Crystal record: TiCu2Ni3 (Imm2)

TiCu2Ni3 was modelled from TiCu5 (F-43m) by replacing 60% of the Cu by Ni in an ordered pattern.

r2SCAN: meta-GGA DFT (our DFT code), gave the structure
HSE06: hybrid DFT (our DFT code), relaxed for itself
SevenNet-l3i5: machine-learned potential, relaxed for itself
LDA: plane-wave DFT (VASP), relaxed for itself

Computing times, on virtual CPUs of a shared AMD EPYC server
Method | k-points | One run
r2SCAN (our DFT code) | 10×10×10 | 1.9 min on 1 CPU
r2SCAN (VASP) | 10×10×10 | not given
LDA (VASP) | 10×10×10 | not given
r2SCAN+rVV10 (our DFT code) | 10×10×10 | 72 s on 1 CPU
OFR2 (VASP) | 10×10×10 | not given
HSE06 (our DFT code) | 8×8×8 | 67 s on 6 CPUs
SevenNet-l3i5 | n/a | under 1 s on 1 CPU
One run is the wall time to compute the 6-atom cell from scratch, at fixed geometry with those k-points, plus any analysis of its bands, orbitals and charges, which differs between methods.

The properties listed below are for a state with no moment on Ni. HSE06 tends to make a metal's bands too wide and its moments too large, so a GGA is often nearer to measurement. The density of states is a broadened average over interpolated bands, and can be 20% or more from the value at the Fermi level itself.

The crystal is orthorhombic (Imm2). Its primitive cell in extended XYZ format, in Å:
6
Lattice="-2.3071 3.2628 2.3071 -0.0066 -0.0233 4.6407 2.3335 3.2861 2.3006" pbc="T T T"
Ti 2.29 3.263 6.904
Ni 0.017 4.894 6.939
Ni 0.013 2.437 5.795
Ni 1.181 4.089 4.627
Cu 0.014 2.451 3.481
Cu -1.134 4.074 4.628

Property | r2SCAN | HSE06 | SevenNet-l3i5 | LDA
Formation energy (eV/atom) | −0.121 | −0.023 | −0.186 | −0.161
Volume per atom (Å³) | 11.79 | 11.91 | 12.20 | 11.33
Bulk modulus (GPa) | 190 | 175 | 205 | n/a
Density of states within 0.4 eV of E_F (states/eV per atom) | 0.70 | 0.41 | n/a | 0.69
Shear modulus (GPa) | 85 | 68 | 66 | n/a
Debye temperature from elasticity (K) | 470 | 423 | 418 | n/a

It has no band gap in r2SCAN, and the states at the Fermi level are mainly Ni d and Ti d. It has none in HSE06 either.

At 0 K, PBEsol in our DFT code finds no imaginary vibration at the zone centre. Its r2SCAN energy of mixing from TiCu5 and TiNi5 in the F-43m structure is +6 meV/atom.